Crystal record: TaIrCu4 (F-43m)

This crystal was built from TaPtCu4 (F-43m) by replacing Pt by Ir.

How was it computed?
r2SCAN: meta-GGA DFT (our DFT code), gave the structure
PBEsol: plane-wave DFT (our DFT code), relaxed for itself

Computing times, on virtual CPUs of a shared AMD EPYC server
Method | k-points | One run
r2SCAN (our DFT code) | 9×9×9 | 44 s on 1 CPU
PBEsol (our DFT code) | 9×9×9 | 26 s on 1 CPU
r2SCAN+SOC (VASP) | 9×9×9 | not given
TM (VASP) | 9×9×9 | not given
HSE06 (our DFT code) | 7×7×7 | 58 s on 4 CPUs
One run is the wall time to compute the 6-atom cell from scratch, at fixed geometry with those k-points, plus any analysis of its bands, orbitals and charges, which differs between methods.

The plasma energy is the unscreened one, from the bands' slopes on the Fermi surface, which was sampled on a fine grid of its own, and not on the k-mesh. It is not the plasmon's energy, which is shifted by transitions between bands. Among metals that have been measured, Drude fits to optical data mostly come within 10% of such values for simple and noble metals. They are up to about 40% lower for transition metals and their compounds, and lower still for strongly correlated ones. Spin-orbit coupling can matter with Ir and Ta: in tests on metals with 5d elements, it lowered the plasma energy by 5% typically and 17% at most. The resistivity is only the part that phonons cause in a perfect, ordered crystal, by the Boltzmann equation with harmonic phonons and no thermal expansion. In tests, half of 74 compounds measured 1.1 to 2 times r2SCAN's value, or 1.2 to 2.1 times PBEsol's, in part from their defects. A quarter measured more, carbides often several times as much, and a few about a third less than was computed. Spin-orbit coupling is left out, and can matter with Ir or Ta: in tests with Ta, W, Re, Ir and Pt, leaving it out put the resistivity 4 to 36% low.

Where are the atoms?
The crystal is cubic (F-43m). Its primitive cell in JSON:
{"lattice_angstrom": [[0.0, 3.3517, 3.3517], [3.3517, 0.0, 3.3517], [3.3517, 3.3517, 0.0]], "species": ["Cu", "Cu", "Cu", "Cu", "Ta", "Ir"], "fractional": [[0.3754, 0.8739, 0.3754], [0.3754, 0.3754, 0.8739], [0.3754, 0.3754, 0.3754], [0.8739, 0.3754, 0.3754], [0.0, 0.0, 0.0], [0.75, 0.75, 0.75]]}

What does the calculation predict?
Formation energy (eV/atom): r2SCAN gives −0.168, PBEsol gives −0.149
Volume per atom (Å³): r2SCAN gives 12.55, PBEsol gives 12.42
Resistivity from phonons at 300 K (mean over directions), in μΩ cm: PBEsol gives 25.8
Drude plasma energy (mean over directions), in eV: r2SCAN gives 2.04, PBEsol gives 2.39

It has no band gap in r2SCAN. In VASP, PBEsol gives a Drude plasma energy (mean over directions) of 2.28 eV (while in our DFT code it gives 2.39 eV). Local-orbital BLYP in the program SIESTA disagrees on the volume per atom, giving 13.46 Å³.

What is known of its stability?
At 0 K, r2SCAN finds no imaginary vibration in a supercell of 162 atoms.